Relaxed structures: Ge

In pure Ge, one Ge atom in 36 was replaced by Be, Rh or Ta. All runs used one cell of 36 atoms, in which the atoms and the lattice relaxed.

Ge (P-3m1), relaxed in vdW-DF3-opt1 (Quantum ESPRESSO):
{"group": "P-3m1", "cell": {"a": 4.012, "c": 6.597}, "sites": [["Ge", "2d", "1/3", "2/3", 0.0629], ["Ge", "2d", "1/3", "2/3", 0.4373]]}

Be substituting for Ge in Ge (P-3m1), 1 in 36, relaxed in PBEsol (GPAW):
{"group": "R3m", "cell": {"a": 11.925, "c": 19.756}, "sites": [["Be", "3a", 0, 0, 0.0891], ["Ge", "3a", 0, 0, 0.2991], ["Ge", "3a", 0, 0, 0.4235], ["Ge", "3a", 0, 0, 0.632], ["Ge", "3a", 0, 0, 0.7562], ["Ge", "3a", 0, 0, 0.9762], ["Ge", "9b", 0.1016, 0.2031, 0.1296], ["Ge", "9b", 0.1081, 0.2163, 0.9231], ["Ge", "9b", 0.1097, 0.5549, 0.257], ["Ge", "9b", 0.1099, 0.5549, 0.4652], ["Ge", "9b", 0.1101, 0.555, 0.1325], ["Ge", "9b", 0.1109, 0.5554, 0.9206], ["Ge", "18c", 0.002, 0.3339, 0.966], ["Ge", "18c", 0.0023, 0.3387, 0.7573]]}

Be substituting for Ge in Ge (P-3m1), 1 in 36, relaxed in vdW-DF3-opt1 (Quantum ESPRESSO):
{"group": "R3m", "cell": {"a": 11.904, "c": 19.743}, "sites": [["Be", "3a", 0, 0, 0.7558], ["Ge", "3a", 0, 0, 0.0908], ["Ge", "3a", 0, 0, 0.2985], ["Ge", "3a", 0, 0, 0.4227], ["Ge", "3a", 0, 0, 0.6429], ["Ge", "3a", 0, 0, 0.9663], ["Ge", "9b", 0.1015, 0.203, 0.7964], ["Ge", "9b", 0.1081, 0.2161, 0.5894], ["Ge", "9b", 0.1094, 0.5547, 0.9239], ["Ge", "9b", 0.1098, 0.5549, 0.7995], ["Ge", "9b", 0.1098, 0.5549, 0.1316], ["Ge", "9b", 0.1111, 0.2222, 0.9206], ["Ge", "18c", 0.0023, 0.3389, 0.4239], ["Ge", "18c", 0.0026, 0.3341, 0.6326]]}

Rh substituting for Ge in Ge (P-3m1), 1 in 36, spin-polarized, relaxed in PBEsol (GPAW):
{"group": "R3m", "cell": {"a": 12.014, "c": 19.702}, "sites": [["Ge", "3a", 0, 0, 0.0889], ["Ge", "3a", 0, 0, 0.2986], ["Ge", "3a", 0, 0, 0.4236], ["Ge", "3a", 0, 0, 0.642], ["Ge", "3a", 0, 0, 0.9639], ["Ge", "9b", 0.1086, 0.2172, 0.7952], ["Ge", "9b", 0.1097, 0.2195, 0.5925], ["Ge", "9b", 0.1105, 0.2209, 0.132], ["Ge", "9b", 0.1106, 0.2212, 0.4664], ["Ge", "9b", 0.1109, 0.2219, 0.9211], ["Ge", "9b", 0.1109, 0.2219, 0.2568], ["Ge", "18c", 0.0001, 0.3326, 0.4233], ["Ge", "18c", 0.0006, 0.3334, 0.9649], ["Rh", "3a", 0, 0, 0.7617]]}

Ta substituting for Ge in Ge (P-3m1), 1 in 36, spin-polarized, relaxed in r2SCAN (GPAW) (doubtful):
{"group": "R3m", "cell": {"a": 12.039, "c": 19.887}, "sites": [["Ge", "3a", 0, 0, 0.298], ["Ge", "3a", 0, 0, 0.423], ["Ge", "3a", 0, 0, 0.6321], ["Ge", "3a", 0, 0, 0.7567], ["Ge", "3a", 0, 0, 0.9627], ["Ge", "9b", 0.1068, 0.5534, 0.8008], ["Ge", "9b", 0.1091, 0.5545, 0.9247], ["Ge", "9b", 0.1097, 0.5549, 0.5889], ["Ge", "9b", 0.1104, 0.5552, 0.4646], ["Ge", "9b", 0.1109, 0.2219, 0.4655], ["Ge", "9b", 0.111, 0.5555, 0.2569], ["Ge", "18c", 0.0002, 0.3344, 0.09], ["Ge", "18c", 0.0009, 0.334, 0.6323], ["Ta", "3a", 0, 0, 0.0897]]}

Ta substituting for Ge in Ge (P-3m1), 1 in 36, spin-polarized, relaxed in PBEsol (GPAW) (doubtful):
{"group": "R3m", "cell": {"a": 12.069, "c": 19.843}, "sites": [["Ge", "3a", 0, 0, 0.089], ["Ge", "3a", 0, 0, 0.2987], ["Ge", "3a", 0, 0, 0.4238], ["Ge", "3a", 0, 0, 0.6313], ["Ge", "3a", 0, 0, 0.9638], ["Ge", "9b", 0.1064, 0.5532, 0.4663], ["Ge", "9b", 0.1093, 0.5547, 0.5909], ["Ge", "9b", 0.1096, 0.5548, 0.2564], ["Ge", "9b", 0.1106, 0.2213, 0.1322], ["Ge", "9b", 0.1107, 0.5553, 0.1318], ["Ge", "9b", 0.111, 0.222, 0.2571], ["Ge", "18c", 0.0006, 0.3336, 0.2987], ["Ge", "18c", 0.0018, 0.3337, 0.0899], ["Ta", "3a", 0, 0, 0.7581]]}
